CdMg4Se3Te2 (Cm)

CdMg4Se3Te2 was derived from CdHg4Se3Te2 (Cm; itself made from HgSe by substitution) by replacing Hg by Mg.

Method
The geometry is from r2SCAN (our DFT code, 500 eV cutoff) under symmetry constraints. Single-point runs followed with the hybrid HSE06 (VASP). Values from PBEsol (our DFT code) follow a separate relaxation.

Computing times, on virtual CPUs of a shared AMD EPYC server
Method | k-points | One run
r2SCAN (our DFT code) | 6×6×6 | 2.9 min on 2 CPUs
PBEsol (our DFT code) | 6×6×6 | 3 min on 1 CPU
r2SCAN+rVV10 (our DFT code) | 6×6×6 | 94 s on 2 CPUs
HSE06 (VASP) | 3×3×3 | not given
HISS (our DFT code) | 4×4×4 | 91 s on 4 CPUs
One run is the wall time to compute the 10-atom cell from scratch, at fixed geometry with those k-points, plus any analysis of its bands, orbitals and charges, which differs between methods. Semilocal runs correct the energies, forces and stresses of HISS (our DFT code) for a coarse k-mesh, and a single run's time leaves them out.

Spin-orbit coupling is left out of the properties listed below, though the crystal holds Te.

Properties
Band gap (eV): r2SCAN gives 2.13, HSE06 gives 2.40, PBEsol gives 1.50
Formation energy (eV/atom): r2SCAN gives −1.177, PBEsol gives −0.945
Volume per atom (Å³): r2SCAN gives 29.40, PBEsol gives 29.04
Bulk modulus (GPa): r2SCAN gives 44, PBEsol gives 43
Harmonic-mean electron mass (m_e): r2SCAN gives 0.192
Harmonic-mean hole mass (m_e): r2SCAN gives 0.60

In r2SCAN the gap is indirect; the valence edge is mainly Te p.

Stability
At 0 K, PBEsol finds no imaginary vibration at the zone centre.

Structure
data_CdMg4Se3Te2
_symmetry_space_group_name_H-M 'Cm'
_symmetry_Int_Tables_number 8
_cell_length_a 14.455
_cell_length_b 4.38
_cell_length_c 10.713
_cell_angle_alpha 90
_cell_angle_beta 119.9
_cell_angle_gamma 90
loop_
_atom_site_label
_atom_site_fract_x
_atom_site_fract_y
_atom_site_fract_z
Se1 0.1989 0 0.55
Se2 0.4079 0 0.3631
Se3 0.9895 0 0.7282
Cd1 0.0006 0 0.9843
Te1 0.609 0 0.1611
Te2 0.7933 0 0.9467
Mg1 0.6029 0 0.4169
Mg2 0.1848 0 0.7812
Mg3 0.8194 0 0.2225
Mg4 0.3938 0 0.5961